Relaxed structures: LaVN2

In LaVN2, one N atom in 18 was replaced by O or P. All runs used one cell of 36 atoms, in which the atoms and the lattice relaxed.

LaVN2 (P31), relaxed in r2SCAN:
{"group": "P3_1", "cell": {"a": 5.577, "c": 6.632}, "sites": [["La", "3a", 0.3404, 0, 0.3333], ["N", "3a", 0.1416, 0.6757, 0.9769], ["N", "3a", 0.466, 0.3244, 0.6899], ["V", "3a", 0.3975, 0, 0.8333]]}

LaVN2 (P31), relaxed in PBEsol:
{"group": "P3_1", "cell": {"a": 5.53, "c": 6.579}, "sites": [["La", "3a", 0, 0.3426, 0.6666], ["N", "3a", 0.14, 0.6759, 0.9774], ["N", "3a", 0.4642, 0.3243, 0.6894], ["V", "3a", 0.3951, 0, 0.8333]]}

LaVN2 (P31), relaxed in r2SCAN+rVV10:
{"group": "P3_1", "cell": {"a": 5.557, "c": 6.621}, "sites": [["La", "3a", 0.3333, 0.3267, 0.3334], ["N", "3a", 0.0078, 0.2002, 0.9768], ["N", "3a", 0.4743, 0.1331, 0.023], ["V", "3a", 0.3333, 0.2708, 0.8334]]}

O substituting for N in LaVN2 (P31), 1 in 18, relaxed in r2SCAN:
36
Lattice="2.7802 -4.8095 -6.653 -5.5656 0.0053 -6.659 2.776 4.8128 -6.6571" pbc="T T T"
V -1.111 -1.882 -16.647
La -0.948 1.647 -15.535
V 2.199 0.005 -14.416
N 1.692 -1.573 -13.466
O -1.163 3.232 -13.496
La -0.955 -1.606 -13.298
N -2.234 0.733 -13.195
N 3.359 0.679 -13.162
V -1.106 1.846 -12.129
N 0.518 2.3 -11.281
N -2.264 -2.568 -11.246
La -3.672 0.004 -11.099
La 1.878 0.018 -11.098
N 0.515 -2.251 -10.938
N -2.263 2.573 -10.939
V -1.105 -1.895 -9.989
V 1.683 2.925 -9.99
N -2.251 -0.716 -8.995
N 3.349 -0.673 -9.027
N 0.577 4.139 -9.027
La 1.84 -3.169 -8.872
La -0.955 1.632 -8.865
N -1.089 -3.25 -8.732
N -3.839 1.583 -8.723
N 1.672 1.57 -8.748
V -3.38 0.036 -7.779
V 2.189 0.011 -7.778
N 1.697 -1.559 -6.792
La -0.923 -1.63 -6.665
La 1.841 3.159 -6.672
N -2.229 0.659 -6.491
V 1.688 -2.908 -5.544
V -1.105 1.902 -5.545
N 0.515 2.252 -4.594
La -3.658 0.002 -4.413
N 0.525 -2.265 -4.277

O substituting for N in LaVN2 (P31), 1 in 18, relaxed in PBEsol:
36
Lattice="2.7581 -4.7727 -6.6049 -5.5196 0.0013 -6.6073 2.7531 4.7668 -6.6027" pbc="T T T"
V -1.093 -1.866 -16.519
La -0.947 1.632 -15.416
V 2.169 -0.005 -14.306
N 1.672 -1.57 -13.361
O -1.164 3.198 -13.386
La -0.951 -1.616 -13.2
N -2.207 0.706 -13.089
N 3.339 0.657 -13.064
V -1.091 1.824 -12.051
N -2.242 -2.559 -11.154
N 0.516 2.262 -11.185
La -3.63 -0.002 -11.011
La 1.874 0.008 -11.014
N 0.513 -2.23 -10.859
N -2.243 2.558 -10.861
V -1.088 -1.871 -9.911
V 1.676 2.904 -9.912
N 3.327 -0.667 -8.956
N 0.579 4.105 -8.951
N -2.22 -0.703 -8.924
La 1.821 -3.136 -8.805
La -0.956 1.624 -8.8
N -1.087 -3.226 -8.667
N -3.813 1.563 -8.66
N 1.65 1.55 -8.68
V -3.365 0.024 -7.714
V 2.159 0.004 -7.717
N 1.677 -1.549 -6.739
La -0.918 -1.633 -6.614
La 1.813 3.116 -6.617
N -2.205 0.64 -6.44
V 1.681 -2.901 -5.503
V -1.089 1.868 -5.5
N 0.512 2.22 -4.551
La -3.618 0.005 -4.375
N 0.524 -2.24 -4.25

O substituting for N in LaVN2 (P31), 1 in 18, relaxed in r2SCAN+rVV10:
36
Lattice="2.7714 -4.7934 -6.6399 -5.5475 0.0056 -6.6459 2.7672 4.7972 -6.6444" pbc="T T T"
V -1.103 -1.867 -16.615
La -0.943 1.641 -15.501
V 2.183 0.005 -14.388
O -1.157 3.221 -13.465
N 1.685 -1.57 -13.439
La -0.951 -1.597 -13.272
N -2.232 0.731 -13.17
N 3.345 0.677 -13.138
V -1.097 1.83 -12.103
N 0.521 2.297 -11.26
N -2.251 -2.558 -11.224
La -3.662 0.004 -11.078
La 1.871 0.019 -11.077
N 0.516 -2.246 -10.917
N -2.252 2.561 -10.917
V -1.097 -1.88 -9.97
V 1.683 2.925 -9.972
N -2.249 -0.712 -8.977
N 3.335 -0.67 -9.009
N 0.57 4.126 -9.009
La 1.834 -3.161 -8.855
La -0.949 1.625 -8.846
N -1.085 -3.235 -8.717
N -3.828 1.581 -8.707
N 1.667 1.569 -8.734
V -3.377 0.035 -7.764
V 2.174 0.011 -7.764
N 1.692 -1.557 -6.779
La -0.92 -1.621 -6.652
La 1.84 3.152 -6.661
N -2.225 0.657 -6.48
V 1.687 -2.905 -5.533
V -1.098 1.889 -5.533
N 0.519 2.248 -4.585
La -3.649 0 -4.406
N 0.527 -2.261 -4.268

P substituting for N in LaVN2 (P31), 1 in 18, relaxed in r2SCAN:
36
Lattice="2.8025 -4.8397 -6.646 -5.6196 -0.0473 -6.6178 2.9322 4.9699 -6.6864" pbc="T T T"
V -1.077 -1.905 -16.627
La -0.856 1.515 -15.658
V 2.32 0.11 -14.403
P -1.185 3.467 -13.66
N 1.76 -1.446 -13.405
La -0.912 -1.626 -13.269
N -2.187 0.636 -13.071
N 3.458 0.836 -13.131
V -1.058 1.856 -12.079
N -2.307 -2.607 -11.226
N 0.601 2.353 -11.234
La -3.654 -0.03 -11.064
La 1.954 0.076 -11.091
N 0.529 -2.205 -10.879
N -2.24 2.564 -10.871
V -1.106 -1.97 -9.968
V 1.806 2.993 -9.997
N -1.916 -0.529 -9.098
N 3.47 -0.647 -9.011
N 0.728 4.242 -8.988
La 1.883 -3.204 -8.857
La -0.774 1.802 -8.861
N 1.814 1.587 -8.759
N -1.13 -3.301 -8.707
N -3.919 1.586 -8.696
V -3.085 0.193 -7.89
V 2.306 0.04 -7.743
N 1.717 -1.558 -6.835
La -0.941 -1.675 -6.628
La 1.711 3.184 -6.615
N -2.065 0.759 -6.499
V 1.658 -2.889 -5.545
V -1.084 2.008 -5.509
N 0.536 2.28 -4.548
La -3.663 -0.064 -4.41
N 0.498 -2.187 -4.27

P substituting for N in LaVN2 (P31), 1 in 18, relaxed in PBEsol:
36
Lattice="2.7769 -4.8001 -6.598 -5.5719 -0.0444 -6.5734 2.8972 4.9199 -6.6348" pbc="T T T"
V -1.066 -1.877 -16.511
La -0.873 1.511 -15.553
V 2.27 0.102 -14.301
P -1.164 3.402 -13.535
N 1.722 -1.44 -13.308
La -0.921 -1.632 -13.175
N -2.161 0.621 -12.982
N 3.413 0.813 -13.039
V -1.044 1.811 -11.98
N -2.287 -2.596 -11.141
N 0.597 2.312 -11.14
La -3.624 -0.028 -10.988
La 1.938 0.063 -11.009
N 0.521 -2.199 -10.81
N -2.219 2.553 -10.794
V -1.096 -1.939 -9.899
V 1.794 2.979 -9.916
N -1.92 -0.516 -9.037
N 3.429 -0.639 -8.943
N 0.708 4.209 -8.921
La 1.857 -3.164 -8.793
La -0.773 1.791 -8.794
N 1.808 1.589 -8.685
N -1.139 -3.272 -8.645
N -3.903 1.585 -8.645
V -3.09 0.188 -7.836
V 2.267 0.037 -7.685
N 1.7 -1.547 -6.776
La -0.94 -1.674 -6.582
La 1.692 3.163 -6.57
N -2.056 0.74 -6.46
V 1.653 -2.883 -5.51
V -1.072 1.975 -5.473
N 0.531 2.255 -4.519
La -3.615 -0.052 -4.379
N 0.499 -2.167 -4.252

P substituting for N in LaVN2 (P31), 1 in 18, relaxed in r2SCAN+rVV10:
36
Lattice="2.7927 -4.8224 -6.6364 -5.6004 -0.0478 -6.608 2.9203 4.948 -6.6744" pbc="T T T"
V -1.068 -1.891 -16.603
La -0.855 1.505 -15.634
V 2.297 0.105 -14.379
P -1.18 3.442 -13.636
N 1.748 -1.451 -13.383
La -0.911 -1.622 -13.25
N -2.186 0.631 -13.052
N 3.437 0.824 -13.109
V -1.049 1.836 -12.059
N -2.294 -2.598 -11.209
N 0.604 2.345 -11.216
La 1.944 0.07 -11.072
La -3.648 -0.031 -11.046
N 0.532 -2.206 -10.863
N -2.226 2.552 -10.853
V -1.098 -1.956 -9.953
V 1.805 2.991 -9.981
N -1.917 -0.524 -9.085
N 3.449 -0.647 -8.994
N 0.717 4.226 -8.971
La 1.877 -3.197 -8.843
La -0.769 1.792 -8.844
N -1.128 -3.284 -8.693
N -3.911 1.584 -8.685
N 1.814 1.589 -8.745
V -3.085 0.191 -7.88
V 2.286 0.038 -7.73
N 1.716 -1.562 -6.821
La -0.933 -1.666 -6.618
La 1.704 3.175 -6.604
N -2.067 0.75 -6.49
V 1.659 -2.892 -5.537
V -1.076 1.988 -5.5
N 0.538 2.275 -4.541
La -3.653 -0.062 -4.404
N 0.503 -2.183 -4.266
